Relaxed structures: HgGa2Se4

In HgGa2Se4, one Se atom in 20 was replaced by S, Br or Sb. All runs used one cell of 35 atoms, in which the atoms and the lattice relaxed.

S substituting for Se in HgGa2Se4 (I-4), 1 in 20, relaxed in r2SCAN:
35
Lattice="2.8861 -8.6924 5.418 -2.8924 8.6797 5.4012 -8.7117 -2.9153 5.418" pbc="T T T"
Ga -2.907 -0.014 2.701
Se 1.287 -4.42 3.899
Se -1.298 -1.394 3.883
Se -4.496 1.358 3.912
Ga -0.006 -5.8 5.412
Hg -2.89 -2.896 5.406
Ga -5.802 -0.019 5.417
Ga -0.001 -0.018 5.395
Hg -2.906 2.889 5.416
Hg -8.692 -2.943 5.457
Se 1.364 -7.108 6.927
Se -1.376 -4.497 6.924
S -7.087 -4.426 6.859
Se -4.432 -1.327 6.922
Se -7.187 1.282 6.918
Se -1.374 1.285 6.904
Se -4.45 4.473 6.911
Ga -5.816 -2.948 8.083
Ga -0.004 -2.901 8.126
Ga -5.82 2.881 8.123
Se -4.232 -10.091 9.345
Se -4.224 -4.305 9.307
Se -7.406 -1.573 9.297
Se -1.594 -1.533 9.344
Se -4.218 1.507 9.317
Se -7.405 4.256 9.336
Se -10.015 1.53 9.367
Hg -5.821 -5.821 10.824
Ga -2.932 -2.918 10.817
Hg -5.835 -0.016 10.799
Ga -8.723 2.919 10.871
Se -7.342 -4.227 12.331
Se -4.304 -1.606 12.316
Se -7.348 1.568 12.337
Ga -8.716 -0.038 13.534

S substituting for Se in HgGa2Se4 (I-4), 1 in 20, relaxed in PBEsol:
35
Lattice="2.8428 -8.5655 5.4002 -2.8495 8.5526 5.383 -8.5848 -2.8738 5.4003" pbc="T T T"
Ga -2.863 -0.015 2.692
Se -1.253 -1.419 3.848
Se 1.239 -4.312 3.863
Ga -0.007 -5.717 5.394
Hg -8.561 -2.9 5.438
Hg -2.848 -2.856 5.389
Ga -5.717 -0.018 5.398
Ga -0.003 -0.019 5.377
Hg -2.864 2.846 5.398
Se -4.348 -6.982 6.937
Se 1.389 -6.978 6.927
Se -1.4 -4.459 6.924
S -7.025 -4.383 6.858
Se -4.323 -1.28 6.922
Se -7.126 1.234 6.918
Se -1.4 1.238 6.905
Se -4.342 4.433 6.913
Ga -5.731 -2.902 8.058
Ga -0.005 -2.859 8.099
Ga -5.736 2.837 8.095
Se -7.327 -1.505 9.244
Se -4.143 -9.988 9.288
Se -1.615 -7.183 9.274
Se -4.136 -4.287 9.254
Se -1.597 -1.466 9.292
Se -4.13 1.439 9.263
Se -9.842 1.462 9.313
Se -7.325 4.238 9.28
Hg -5.738 -5.737 10.787
Ga -2.89 -2.877 10.781
Hg -5.749 -0.017 10.766
Ga -8.595 2.876 10.833
Se -7.192 -4.139 12.314
Se -4.286 -1.611 12.3
Ga -8.591 -0.039 13.489

Br substituting for Se in HgGa2Se4 (I-4), 1 in 20, relaxed in r2SCAN:
35
Lattice="2.9639 -8.8848 5.3538 -2.9713 8.8971 5.3766 -8.861 -2.9422 5.3677" pbc="T T T"
Ga -2.964 0.001 2.703
Se 1.357 -4.549 3.861
Se -1.324 -1.357 3.863
Se -4.59 1.358 3.882
Hg -2.915 -2.956 5.34
Ga -0.019 -5.885 5.365
Ga -5.931 0.012 5.394
Ga 0.003 -0.012 5.386
Hg -3.013 2.907 5.405
Br -7.135 -4.437 6.732
Se -4.498 -1.325 6.835
Se 1.345 -7.215 6.891
Se -1.38 -4.558 6.857
Se -7.286 1.36 6.883
Se -1.358 1.351 6.866
Se -4.529 4.573 6.884
Ga 0.018 -2.967 8.035
Ga -5.902 2.967 8.057
Ga -5.794 -2.812 8.192
Se -4.295 -10.252 9.241
Se -1.658 -1.663 9.218
Se -7.51 4.351 9.24
Se -4.318 -4.348 9.275
Se -7.522 -1.557 9.259
Se -10.257 1.568 9.27
Se -4.298 1.605 9.261
Hg -0.373 0.257 10.442
Ga -8.759 2.844 10.633
Hg -5.939 -5.945 10.77
Ga -2.967 -2.989 10.782
Hg -5.877 0.018 10.756
Se -7.477 -4.292 12.237
Se -4.328 -1.606 12.241
Se -7.469 1.641 12.25
Ga -8.864 0.032 13.414

Br substituting for Se in HgGa2Se4 (I-4), 1 in 20, relaxed in PBEsol:
35
Lattice="2.9036 -8.7272 5.3577 -2.9141 8.7374 5.3793 -8.71 -2.8983 5.3741" pbc="T T T"
Ga -2.915 -0.003 2.705
Se 1.302 -4.425 3.847
Se -1.283 -1.388 3.848
Hg -2.882 -2.908 5.346
Ga -0.027 -5.787 5.369
Ga -5.827 0.01 5.394
Ga -0.004 -0.014 5.389
Hg -2.952 2.861 5.402
Br -7.057 -4.362 6.746
Se -4.382 -7.106 6.91
Se 1.364 -7.068 6.918
Se -1.417 -4.509 6.881
Se -4.365 -1.266 6.863
Se -7.211 1.303 6.908
Se -1.39 1.297 6.895
Se -4.395 4.51 6.913
Ga 0.007 -2.921 8.036
Ga -5.797 2.905 8.061
Ga -5.693 -2.756 8.201
Se -4.195 -10.128 9.224
Se -1.633 -7.341 9.22
Se -1.662 -1.591 9.205
Se -10.053 1.469 9.24
Se -4.199 1.516 9.248
Se -7.405 4.315 9.218
Se -4.221 -4.324 9.258
Se -7.43 -1.484 9.251
Hg -0.334 0.239 10.487
Ga -8.607 2.784 10.64
Hg -5.841 -5.84 10.77
Ga -2.917 -2.943 10.791
Hg -5.789 0.014 10.768
Se -7.309 -4.201 12.271
Se -4.309 -1.611 12.273
Ga -8.714 0.017 13.428

Sb substituting for Se in HgGa2Se4 (I-4), 1 in 20, spin-polarized, relaxed in r2SCAN:
35
Lattice="2.9998 -8.7244 5.4065 -2.9335 8.8056 5.5006 -8.7005 -2.8257 5.3794" pbc="T T T"
Ga -2.882 0.081 2.708
Se 1.424 -4.384 3.894
Se -4.498 1.427 3.923
Se -1.28 -1.269 3.956
Ga 0.025 -5.739 5.374
Hg -2.926 -2.879 5.396
Ga -5.828 0.055 5.417
Hg -2.894 2.937 5.438
Se 1.424 -7.043 6.853
Sb -7.259 -4.465 6.912
Se -1.338 -4.433 6.884
Se -4.431 -1.256 6.902
Se -7.154 1.404 6.942
Se -1.342 1.397 6.992
Se -4.382 4.591 6.952
Ga 0.043 -2.865 8.141
Ga -5.776 3.001 8.155
Ga -5.764 -2.799 8.262
Se -10.037 1.596 9.234
Se -4.161 -10.024 9.317
Se -1.582 -1.467 9.285
Se -4.126 -4.165 9.414
Se -7.323 -1.347 9.419
Se -4.167 1.653 9.37
Se -7.388 4.358 9.355
Ga -8.713 2.899 10.805
Hg -5.715 -5.726 10.884
Ga -2.788 -2.808 10.889
Ga -8.66 -2.74 10.872
Hg -0.054 0.039 10.913
Hg -5.675 0.086 10.954
Se -7.276 -4.096 12.333
Se -7.262 1.713 12.343
Se -4.141 -1.496 12.43
Ga -8.642 0.159 13.573

Sb substituting for Se in HgGa2Se4 (I-4), 1 in 20, spin-polarized, relaxed in PBEsol:
35
Lattice="2.9538 -8.5856 5.3829 -2.8845 8.6683 5.4789 -8.5582 -2.7795 5.3531" pbc="T T T"
Ga -2.832 0.085 2.686
Se 1.388 -4.259 3.848
Se -1.229 -1.293 3.917
Ga 0.024 -5.645 5.35
Hg -2.882 -2.833 5.374
Ga -5.728 0.056 5.398
Hg -2.842 2.9 5.415
Se 1.459 -6.901 6.837
Se -1.356 -4.386 6.88
Se -4.321 -1.216 6.902
Se -7.089 1.355 6.936
Se -4.263 4.553 6.946
Sb -7.259 -4.488 6.97
Se -1.362 1.351 6.985
Ga 0.054 -2.818 8.11
Ga -5.693 2.961 8.126
Ga -5.693 -2.787 8.199
Se -4.053 -9.911 9.25
Se -1.571 -1.389 9.22
Se -9.834 1.533 9.171
Se -1.494 -7.133 9.267
Se -4.014 -4.136 9.335
Se -7.227 -1.281 9.341
Se -4.065 1.592 9.299
Se -7.307 4.341 9.307
Hg -5.603 -5.62 10.825
Ga -2.736 -2.752 10.837
Ga -8.509 -2.689 10.821
Ga -8.596 2.869 10.791
Hg -0.023 0.034 10.858
Hg -5.582 0.088 10.887
Se -7.101 -3.999 12.299
Se -7.086 1.723 12.311
Se -4.115 -1.494 12.395
Ga -8.487 0.161 13.504
